Computed properties of HfZn8 (I4/mmm)

The starting structure is a calculated one from the Alexandria database (agm003300536).

How was it computed?
The geometry is from r2SCAN (our DFT code, 500 eV cutoff) under symmetry constraints. Values from PBEsol (our DFT code) and the machine-learned potential MACE-MPA-0 follow a separate relaxation.

Computing times, on virtual CPUs of a shared AMD EPYC server
Method | k-points | One run
r2SCAN (our DFT code) | 8×8×8 | 62 s on 1 CPU
r2SCAN (VASP) | 8×8×8 | not given
PBEsol (our DFT code) | 8×8×8 | 40 s on 1 CPU
SCAN+rVV10 (VASP) | 8×8×8 | not given
r2SCAN+SOC (our DFT code) | 8×8×8 | 88 s on 2 CPUs
HSE06 (our DFT code) | 8×8×8 | 2.2 min on 12 CPUs
MACE-MPA-0 | n/a | under 1 s on 1 CPU
One run is the wall time to compute the 9-atom cell from scratch, at fixed geometry with those k-points, plus any analysis of its bands, orbitals and charges, which differs between methods.

The density of states is a broadened average over interpolated bands, and can be 20% or more from the value at the Fermi level itself.

Where are the atoms?
The crystal is tetragonal (I4/mmm). Its primitive cell in extended XYZ format, in Å:
9
Lattice="-4.1448 4.1448 1.9591 4.1448 -4.1448 1.9591 4.1448 4.1448 -1.9591" pbc="T T T"
Zn 2.677 2.677 0
Zn 1.468 1.468 1.959
Zn 1.468 -1.468 1.959
Zn -1.468 1.468 1.959
Zn 2.821 0 0
Zn 5.469 0 0
Zn 0 2.821 0
Zn 0 5.469 0
Hf 0 0 0

What does the calculation predict?
Property | r2SCAN | PBEsol | MACE-MPA-0
Formation energy (eV/atom) | −0.071 | −0.073 | −0.082
Volume per atom (Å³) | 14.96 | 14.73 | 15.49
Bulk modulus (GPa) | n/a | 103 | 89
Density of states at E_F (states/eV per atom) | 0.32 | 0.33 | n/a
Shear modulus (GPa) | n/a | 32 | 34
Highest phonon at Γ (cm⁻¹) | n/a | 194 | 166

It has no band gap in r2SCAN, and the states at the Fermi level are mainly Zn p and Hf d. It has none in HSE06 either.

What is known of its stability?
At 0 K, PBEsol finds no imaginary vibration at the zone centre.